Hf2MoTiO8 (Pm)

Hf2MoTiO8 was derived from Hf2ZrTiO8 (Pm; itself made from HfO2 by substitution) by replacing Zr by Mo.

We optimised the atoms and lattice with plane-wave PBEsol, keeping the symmetry. We then ran the hybrid HSE06 on the result. For comparison we relaxed it with the machine-learned potential MACE-MPA-0.

Computing times, on virtual CPUs of a shared Intel Xeon (Granite Rapids) server
Method | k-points | One run
PBEsol | 6×9×4 | 2.1 min on 8 CPUs
HSE06 | 3×5×2 | 5.8 min on 2 CPUs
MACE-MPA-0 | n/a | under 1 s on 1 CPU
One run is the wall time to compute the 12-atom cell from scratch, at fixed geometry with those k-points, plus any analysis of its bands, orbitals and charges, which differs between methods.

The HSE06 k-mesh misses a band edge, which was reached by a step of 0.11 eV along the PBEsol bands. Bulk Hf2MoTiO8 was computed with parallel spins. At its relaxed geometry under PBEsol, the lower of two antiparallel starts ends about 35 meV per magnetic atom lower, so the moment, gap and stability given are not the ground state's.

data_Hf2MoTiO8
_symmetry_space_group_name_H-M 'Pm'
_symmetry_Int_Tables_number 6
_cell_length_a 5.267
_cell_length_b 3.351
_cell_length_c 7.547
_cell_angle_alpha 90
_cell_angle_beta 104.37
_cell_angle_gamma 90
loop_
_atom_site_label
_atom_site_fract_x
_atom_site_fract_y
_atom_site_fract_z
O1 0.3181 0.5 0.9994
O2 0.1944 0 0.242
O3 0.6947 0 0.2551
O4 0.8137 0.5 0.9871
O5 0.3159 0.5 0.5137
O6 0.1745 0 0.7358
O7 0.6423 0 0.7587
O8 0.8327 0.5 0.502
Ti1 0.4764 0.5 0.7932
Mo1 0.0348 0 0.4652
Hf1 0.4902 0.5 0.2934
Hf2 0.0124 0 0.9545

Property | PBEsol | HSE06 | MACE-MPA-0
Band gap (eV) | 0.13 | 1.95 | n/a
Formation energy (eV/atom) | −2.927 | n/a | n/a
Spin moment per atom (μB) | 0.17 | 0.17 | n/a
Volume per atom (Å³) | 10.75 | n/a | 11.30

The PBEsol gap is so narrow that the bands may be crossed or inverted.

At 0 K, MACE-MPA-0 finds it unstable against strain.